Crystal record: WMoO6 (Pmma)

The starting structure is that of WO3 (P4/nmm), with 1/2 of the W replaced by Mo in one ordered arrangement.

Method
PBE: plane-wave DFT (VASP), gave the structure
HSE06@PBE: hybrid DFT (GPAW), at the PBE geometry
PET-OMat-S: machine-learned potential, relaxed for itself
rSCAN: meta-GGA DFT (VASP), at the PBE geometry

Computing times, on virtual CPUs of a shared server
Method | k-points | One run
PBE (VASP) | 3×3×6 | not given
rSCAN (VASP) | 3×3×6 | not given
HSE06@PBE (GPAW) | 2×2×4 | 6.9 min on 6 CPUs
PET-OMat-S | n/a | under 1 s on 1 CPU
One run is the wall time to compute the 16-atom cell from scratch, at fixed geometry with those k-points, plus any analysis of its bands, orbitals and charges, which differs between methods.

A machine-learned potential finds that this structure, once disturbed, distorts and gains at least 15 meV per atom. Spin-orbit coupling is left out of the properties listed below, though the crystal holds W.

Properties
Band gap (eV): PBE gives 0.19, HSE06@PBE gives 1.77, rSCAN gives 0.39
Formation energy (eV/atom): PBE gives −2.059
Volume per atom (Å³): PBE gives 14.45, PET-OMat-S gives 14.32

The PBE gap is so narrow that the bands may be crossed or inverted.

Stability
At 0 K, PET-OMat-S finds it unstable, with imaginary vibration at the zone centre (down to 280i cm⁻¹).

Structure
data_WMoO6
_symmetry_space_group_name_H-M 'Pmma'
_symmetry_Int_Tables_number 51
_cell_length_a 7.539
_cell_length_b 7.538
_cell_length_c 4.068
_cell_angle_alpha 90
_cell_angle_beta 90
_cell_angle_gamma 90
loop_
_atom_site_label
_atom_site_fract_x
_atom_site_fract_y
_atom_site_fract_z
O1 0.25 0 0.498
O2 0.25 0.5 0.4943
O3 0.75 0.2492 0.0016
O4 0 0.5 0
O5 0 0 0
Mo1 0.25 0 0.0764
W1 0.75 0.5 0.073

Mo has 5 O at 1.71 to 1.91 Å; W has 6 O at 1.76 to 2.31 Å.